Relaxed structures: Ni3Pb2S2

In Ni3Pb2S2, one Ni atom in 12 was replaced by Mg or Zn. All runs used one cell of 28 atoms, in which the atoms and the lattice relaxed.

Ni3Pb2S2 (R-3m), relaxed in AM05 (VASP):
{"group": "R-3m", "cell": {"a": 5.535, "c": 13.531}, "sites": [["Ni", "9d", 0, 0.5, 0.5], ["Pb", "3a", 0, 0, 0], ["Pb", "3b", 0, 0, 0.5], ["S", "6c", 0, 0, 0.274]]}

Mg substituting for Ni in Ni3Pb2S2 (R-3m), 1 in 12, relaxed in r2SCAN (VASP):
{"group": "C2/m", "cell": {"a": 11.228, "b": 11.367, "c": 7.979, "beta": 90.45}, "sites": [["Mg", "2b", 0, 0.5, 0], ["Ni", "2a", 0, 0, 0], ["Ni", "4f", 0.25, 0.25, 0.5], ["Ni", "8j", 0.1234, 0.1259, 0.7496], ["Ni", "8j", 0.1249, 0.3762, 0.7526], ["Pb", "4g", 0, 0.2393, 0], ["Pb", "4h", 0, 0.2512, 0.5], ["Pb", "4i", 0.2363, 0, 0.0033], ["Pb", "4i", 0.2495, 0, 0.4988], ["S", "4i", 0.0207, 0, 0.2736], ["S", "4i", 0.0223, 0.5, 0.2919], ["S", "8j", 0.2305, 0.2498, 0.2292]]}

Mg substituting for Ni in Ni3Pb2S2 (R-3m), 1 in 12, relaxed in PBEsol (Quantum ESPRESSO):
{"group": "C2/m", "cell": {"a": 11.12, "b": 11.219, "c": 7.889, "beta": 90.29}, "sites": [["Mg", "2b", 0, 0.5, 0], ["Ni", "2a", 0, 0, 0], ["Ni", "4f", 0.25, 0.25, 0.5], ["Ni", "8j", 0.1237, 0.1258, 0.7489], ["Ni", "8j", 0.1253, 0.3758, 0.7521], ["Pb", "4g", 0, 0.2397, 0], ["Pb", "4h", 0, 0.251, 0.5], ["Pb", "4i", 0.237, 0, 0.0043], ["Pb", "4i", 0.2492, 0, 0.4984], ["S", "4i", 0.0222, 0, 0.2756], ["S", "4i", 0.0233, 0.5, 0.2956], ["S", "8j", 0.2282, 0.2501, 0.2273]]}

Mg substituting for Ni in Ni3Pb2S2 (R-3m), 1 in 12, relaxed in AM05 (VASP):
{"group": "C2/m", "cell": {"a": 11.139, "b": 11.192, "c": 7.883, "beta": 90.12}, "sites": [["Mg", "2b", 0, 0.5, 0], ["Ni", "2a", 0, 0, 0], ["Ni", "4f", 0.25, 0.25, 0.5], ["Ni", "8j", 0.1239, 0.1256, 0.251], ["Ni", "8j", 0.1253, 0.3755, 0.2489], ["Pb", "4g", 0, 0.2392, 0], ["Pb", "4h", 0, 0.2509, 0.5], ["Pb", "4i", 0.2363, 0, 0.9951], ["Pb", "4i", 0.2498, 0, 0.5012], ["S", "4i", 0.0219, 0, 0.7245], ["S", "4i", 0.0228, 0.5, 0.7043], ["S", "8j", 0.2284, 0.2502, 0.7725]]}

Zn substituting for Ni in Ni3Pb2S2 (R-3m), 1 in 12, relaxed in AM05 (VASP):
{"group": "C2/m", "cell": {"a": 11.137, "b": 11.225, "c": 7.802, "beta": 90.23}, "sites": [["Ni", "2a", 0, 0, 0], ["Ni", "4f", 0.25, 0.25, 0.5], ["Ni", "8j", 0.1246, 0.1261, 0.2527], ["Ni", "8j", 0.1252, 0.3762, 0.2439], ["Pb", "4g", 0, 0.241, 0], ["Pb", "4h", 0, 0.2501, 0.5], ["Pb", "4i", 0.2384, 0, 0.9972], ["Pb", "4i", 0.2463, 0, 0.5054], ["S", "4i", 0.0211, 0, 0.7234], ["S", "4i", 0.0229, 0.5, 0.714], ["S", "8j", 0.2282, 0.2498, 0.7744], ["Zn", "2b", 0, 0.5, 0]]}
